Relaxed structures: AuS2Cl

In AuS2Cl, a fraction x of the Au atoms was replaced by Cu. Every composition used one cell of 8 atoms with 2 of these sites, and the atoms and the lattice relaxed.

AuS2Cl (C2221), relaxed in r2SCAN+D3(BJ) (our DFT code):
{"group": "C222_1", "cell": {"a": 8.263, "b": 11.05, "c": 4.266}, "sites": [["Au", "4a", 0.2136, 0, 0.5], ["Cl", "4b", 0, 0.1244, 0.75], ["S", "8c", 0.1138, 0.3785, 0.3011]]}

AuS2Cl (C2221), relaxed in vdW-DF3-opt2 (Quantum ESPRESSO):
{"group": "C222_1", "cell": {"a": 8.306, "b": 10.964, "c": 4.287}, "sites": [["Au", "4a", 0.2125, 0, 0.5], ["Cl", "4b", 0, 0.1271, 0.75], ["S", "8c", 0.1138, 0.3776, 0.3053]]}

CuAuS4Cl2 (C2), relaxed in rVV10 (our DFT code):
{"group": "C2", "cell": {"a": 10.711, "b": 8.223, "c": 4.375, "beta": 91.57}, "sites": [["Au", "2a", 0, 0.2081, 0], ["Cl", "4c", 0.1261, 0.9905, 0.7401], ["Cu", "2b", 0, 0.7935, 0.5], ["S", "4c", 0.1174, 0.62, 0.7894], ["S", "4c", 0.1183, 0.3887, 0.691]]}

CuAuS4Cl2 (C2), relaxed in vdW-DF3-opt2 (Quantum ESPRESSO):
{"group": "C2", "cell": {"a": 10.814, "b": 8.142, "c": 4.231, "beta": 91.54}, "sites": [["Au", "2a", 0, 0.2069, 0], ["Cl", "4c", 0.1249, 0.9906, 0.7403], ["Cu", "2b", 0, 0.7945, 0.5], ["S", "4c", 0.1164, 0.6208, 0.7912], ["S", "4c", 0.1169, 0.3879, 0.6877]]}

CuAuS4Cl2 (C2), relaxed in HSE06+D3 (VASP):
{"group": "C2", "cell": {"a": 10.749, "b": 8.087, "c": 4.422, "beta": 91.29}, "sites": [["Au", "2a", 0, 0.2067, 0], ["Cl", "4c", 0.1221, 0.9938, 0.7453], ["Cu", "2b", 0, 0.7972, 0.5], ["S", "4c", 0.1096, 0.3873, 0.6894], ["S", "4c", 0.1114, 0.6169, 0.7807]]}

CuAuS4Cl2 (C2), relaxed in LDA (SIESTA):
{"group": "C2", "cell": {"a": 10.684, "b": 8.062, "c": 3.901, "beta": 91.8}, "sites": [["Au", "2a", 0, 0.203, 0], ["Cl", "4c", 0.1314, 0.9896, 0.7342], ["Cu", "2b", 0, 0.796, 0.5], ["S", "4c", 0.1193, 0.622, 0.8069], ["S", "4c", 0.1198, 0.389, 0.6764]]}

CuS2Cl (C2221), relaxed in rVV10 (our DFT code):
{"group": "C222_1", "cell": {"a": 8.048, "b": 10.8, "c": 4.221}, "sites": [["Cl", "4b", 0, 0.1232, 0.75], ["Cu", "4a", 0.2004, 0, 0.5], ["S", "8c", 0.1186, 0.3882, 0.2968]]}

CuS2Cl (C2221), relaxed in vdW-DF3-opt2 (Quantum ESPRESSO):
{"group": "C222_1", "cell": {"a": 7.971, "b": 10.89, "c": 4.057}, "sites": [["Cl", "4b", 0, 0.1226, 0.75], ["Cu", "4a", 0.1994, 0, 0.5], ["S", "8c", 0.1193, 0.3888, 0.2994]]}

CuS2Cl (C2221), relaxed in HSE06+D3 (VASP) (doubtful: it relaxed to a cell whose proportions differ from the given one's by over 8%):
{"group": "C222_1", "cell": {"a": 7.997, "b": 10.712, "c": 4.321}, "sites": [["Cl", "4b", 0, 0.1235, 0.75], ["Cu", "4a", 0.1944, 0, 0.5], ["S", "8c", 0.1154, 0.3998, 0.2983]]}

CuS2Cl (C2221), relaxed in LDA (SIESTA):
{"group": "C222_1", "cell": {"a": 7.879, "b": 10.653, "c": 3.821}, "sites": [["Cl", "4b", 0, 0.1283, 0.75], ["Cu", "4a", 0.1962, 0, 0.5], ["S", "8c", 0.1201, 0.3867, 0.3088]]}
